Relaxed structures: LaIn3

In LaIn3, every La atom was replaced by Y or Lu. Each began in the structure of LaIn3, and the atoms and the lattice relaxed within its symmetry.

LaIn3 (Pm-3m), relaxed in PW91 (Quantum ESPRESSO):
{"group": "Pm-3m", "cell": {"a": 4.796}, "sites": [["In", "3c", 0, 0.5, 0.5], ["La", "1a", 0, 0, 0]]}

LaIn3 (Pm-3m), relaxed in r2SCAN+D3(BJ) (VASP):
{"group": "Pm-3m", "cell": {"a": 4.736}, "sites": [["In", "3c", 0, 0.5, 0.5], ["La", "1a", 0, 0, 0]]}

YIn3 (Pm-3m), relaxed in PW91 (Quantum ESPRESSO):
{"group": "Pm-3m", "cell": {"a": 4.654}, "sites": [["In", "3c", 0, 0.5, 0.5], ["Y", "1a", 0, 0, 0]]}

LuIn3 (Pm-3m), relaxed in PBE (VASP):
{"group": "Pm-3m", "cell": {"a": 4.617}, "sites": [["In", "3c", 0, 0.5, 0.5], ["Lu", "1a", 0, 0, 0]]}

LuIn3 (Pm-3m), relaxed in r2SCAN+D3(BJ) (VASP):
{"group": "Pm-3m", "cell": {"a": 4.537}, "sites": [["In", "3c", 0, 0.5, 0.5], ["Lu", "1a", 0, 0, 0]]}

LuIn3 (Pm-3m), held on the lattice of LaIn3, relaxed in PBE (VASP):
{"group": "Pm-3m", "cell": {"a": 4.795}, "sites": [["In", "3c", 0, 0.5, 0.5], ["Lu", "1a", 0, 0, 0]]}
